Relaxed structures: PdPtGeSi

In PdPtGeSi, a fraction x of the Pd atoms was replaced by Co. Every composition used one cell of 8 atoms with 2 of these sites, and the atoms and the lattice relaxed.

PdPtGeSi (P4mm), relaxed in PBEsol (VASP):
{"group": "P4mm", "cell": {"a": 3.447, "c": 5.011}, "sites": [["Ge", "1a", 0, 0, 0.1624], ["Pd", "1a", 0, 0, 0.6685], ["Pt", "1b", 0.5, 0.5, 0.3369], ["Si", "1b", 0.5, 0.5, 0.8322]]}
